Relaxed structures: Ni3TeO6

Biaxial strain was applied to Ni3TeO6 in the (0001) plane. Positive strain is tensile. The atoms and the rest of the lattice relaxed, so that the only stress is the imposed one.

Ni3TeO6 (R3), -1% biaxial strain in the (0001) plane, spin-polarized, relaxed in r2SCAN (VASP):
{"group": "R3", "cell": {"a": 5.046, "c": 13.893}, "sites": [["Ni", "3a", 0, 0, 0.0151], ["Ni", "3a", 0, 0, 0.2159], ["Ni", "3a", 0, 0, 0.5096], ["O", "9b", 0.0289, 0.6864, 0.7778], ["O", "9b", 0.0372, 0.3684, 0.2831], ["Te", "3a", 0, 0, 0.7081]]}

Ni3TeO6 (R3), -2% biaxial strain in the (0001) plane, spin-polarized, relaxed in r2SCAN (VASP):
{"group": "R3", "cell": {"a": 4.995, "c": 14.024}, "sites": [["Ni", "3a", 0, 0, 0.0156], ["Ni", "3a", 0, 0, 0.215], ["Ni", "3a", 0, 0, 0.5107], ["O", "9b", 0.0279, 0.685, 0.7776], ["O", "9b", 0.0358, 0.3671, 0.2832], ["Te", "3a", 0, 0, 0.7077]]}

Ni3TeO6 (R3), -3% biaxial strain in the (0001) plane, spin-polarized, relaxed in r2SCAN (VASP):
{"group": "R3", "cell": {"a": 4.944, "c": 14.159}, "sites": [["Ni", "3a", 0, 0, 0.0161], ["Ni", "3a", 0, 0, 0.2141], ["Ni", "3a", 0, 0, 0.5119], ["O", "9b", 0.0266, 0.6835, 0.7774], ["O", "9b", 0.0344, 0.3656, 0.2833], ["Te", "3a", 0, 0, 0.7073]]}

Ni3TeO6 (R3), -3% biaxial strain in the (0001) plane, spin-polarized, relaxed in PBEsol (VASP):
{"group": "R3", "cell": {"a": 4.916, "c": 14.207}, "sites": [["Ni", "3a", 0, 0, 0.4847], ["Ni", "3a", 0, 0, 0.786], ["Ni", "3a", 0, 0, 0.9829], ["O", "9b", 0.0007, 0.6908, 0.8888], ["O", "9b", 0.0292, 0.3587, 0.0525], ["Te", "3a", 0, 0, 0.2908]]}

Ni3TeO6 (R3), -3% biaxial strain in the (0001) plane, other dimensions held, spin-polarized, relaxed in r2SCAN (VASP):
{"group": "R3", "cell": {"a": 4.944, "c": 13.765}, "sites": [["Ni", "3a", 0, 0, 0.0151], ["Ni", "3a", 0, 0, 0.2146], ["Ni", "3a", 0, 0, 0.5104], ["O", "9b", 0.0277, 0.6835, 0.7784], ["O", "9b", 0.0343, 0.3656, 0.2828], ["Te", "3a", 0, 0, 0.7081]]}

Ni3TeO6 (R3), -3% biaxial strain in the (0001) plane, other dimensions held, spin-polarized, relaxed in PBEsol (VASP):
{"group": "R3", "cell": {"a": 4.916, "c": 13.749}, "sites": [["Ni", "3a", 0, 0, 0.4863], ["Ni", "3a", 0, 0, 0.7853], ["Ni", "3a", 0, 0, 0.9839], ["O", "9b", 0.0004, 0.6916, 0.8881], ["O", "9b", 0.0292, 0.3584, 0.053], ["Te", "3a", 0, 0, 0.2898]]}
